HfLi2 (P6/mmm)

This crystal was derived from HfCu2 (P6/mmm) by replacing Cu by Li.

Method
We optimised the atoms and lattice with plane-wave r2SCAN in our DFT code, keeping the symmetry. For comparison we relaxed it with PBEsol (our DFT code).

Computing times, on virtual CPUs of a shared AMD EPYC server
Method | k-points | One run
r2SCAN (our DFT code) | 10×10×13 | 24 s on 1 CPU
PBEsol (our DFT code) | 10×10×13 | 19 s on 1 CPU
rSCAN (GPAW) | 10×10×13 | not given
HSE06 (our DFT code) | 8×8×11 | 46 s on 2 CPUs
RPA@r2SCAN (VASP) | n/a | not given
One run is the wall time to compute the 3-atom cell from scratch, at fixed geometry with those k-points, plus any analysis of its bands, orbitals and charges, which differs between methods. The RPA's time for a cell covers about twenty starts of its program, on the primitive cell and several k-meshes, which count as one run.

The plasma energy is the unscreened one, from the bands' slopes on the Fermi surface, which was sampled on a fine grid of its own, and not on the k-mesh. It is not the plasmon's energy, which is shifted by transitions between bands. Among metals that have been measured, Drude fits to optical data mostly come within 10% of such values for simple and noble metals. They are up to about 40% lower for transition metals and their compounds, and lower still for strongly correlated ones. The mean over directions is a root mean square. Spin-orbit coupling can matter with Hf: in tests on metals with 5d elements, it lowered the plasma energy by 5% typically and 17% at most. The resistivity is only the part that phonons cause in a perfect, ordered crystal, by the Boltzmann equation with harmonic phonons and no thermal expansion. ABINIT's is scaled to our DFT code's PBEsol plasma energy. In tests, half of 74 compounds measured 1.1 to 2 times r2SCAN's value, or 1.2 to 2.1 times PBEsol's, in part from their defects. A quarter measured more, carbides often several times as much, and a few about a third less than was computed. Spin-orbit coupling is left out, and can matter with Hf: in tests with Ta, W, Re, Ir and Pt, leaving it out put the resistivity 4 to 36% low. The mean over directions is the inverse of the mean conductivity, and is near a polycrystal's value.

Properties
Property | Method and value
Formation energy (eV/atom) | r2SCAN gives 0.407, PBEsol gives 0.382
Volume per atom (Å³) | r2SCAN gives 18.84, PBEsol gives 18.19
Resistivity from phonons at 300 K (mean over directions), in μΩ cm | r2SCAN gives 33.2, PBEsol gives 34.3
Drude plasma energy (mean over directions), in eV | r2SCAN gives 4.03, PBEsol gives 4.09

It has no band gap in r2SCAN, and the states at the Fermi level are mainly Hf d. It has none in HSE06 either.

Stability
At 0 K, r2SCAN finds no imaginary vibration in a supercell of 135 atoms. In r2SCAN it is unstable against its elements. The RPA's numerical error is about 5 meV per atom in a crystal with a clear gap and 15 in one without, or at times three times that, so it doesn't resolve smaller differences. In RPA@r2SCAN (VASP), at the r2SCAN geometry, this crystal's formation energy from the elements is 0.405 eV/atom.

Structure
The crystal is hexagonal, P6/mmm (No. 191), with a = 4.836 Å, c = 2.791 Å. Its sites are Li 2d (1/3, 2/3, 1/2); Hf 1a (0, 0, 0).